Bi2ScAlO6 (C2/m)

Bi2ScAlO6 was built from Bi2FeAlO6 (C2/m; itself made from BiFeO3 by substitution) by replacing Fe by Sc.

We optimised the atoms and lattice with plane-wave PBEsol in VASP, keeping the symmetry. We then ran SCAN (VASP) on the result. For comparison we relaxed it with the machine-learned potential MACE-MPA-0.

Computing times, on virtual CPUs of a shared server
Method | k-points | One run
PBEsol (VASP) | 8×8×4 | 2.4 min on 2 CPUs
SCAN (VASP) | 8×8×4 | 6.1 min on 2 CPUs
MACE-MPA-0 | n/a | under 1 s on 1 CPU
One run is the wall time to compute the 10-atom cell from scratch, at fixed geometry with those k-points, plus any analysis of its bands, orbitals and charges, which differs between methods.

A machine-learned potential finds that this structure, once disturbed, distorts and gains at least 110 meV per atom. Spin-orbit coupling is left out of the properties listed below, though the crystal holds Bi.

Property | Method and value
Band gap (eV) | PBEsol gives 1.45, SCAN gives 1.74
Formation energy (eV/atom) | PBEsol gives −2.195
Volume per atom (Å³) | PBEsol gives 12.41, MACE-MPA-0 gives 13.04
Bulk modulus (GPa) | MACE-MPA-0 gives 111
Harmonic-mean electron mass (m_e) | PBEsol gives 0.219, SCAN gives 0.230

In PBEsol the gap is indirect; the valence edge is mainly O p; the conduction edge is mainly Bi p.

At 0 K, MACE-MPA-0 finds it unstable, with imaginary vibration at the zone centre (down to 217i cm⁻¹).

{"space_group": "C2/m (No. 12)", "abc_angstrom": [5.865, 5.5, 7.697], "angles": [90, 91.19, 90], "sites": [["O", "4i", 0.4736, 0, 0.2665], ["O", "4e", 0.25, 0.25, 0], ["O", "4f", 0.25, 0.25, 0.5], ["Al", "2d", 0, 0.5, 0.5], ["Sc", "2b", 0, 0.5, 0], ["Bi", "4i", 0.0982, 0, 0.2581]]}

Sc has 6 O at 2.01 to 2.06 Å; Al has 6 O at 1.80 to 2.01 Å.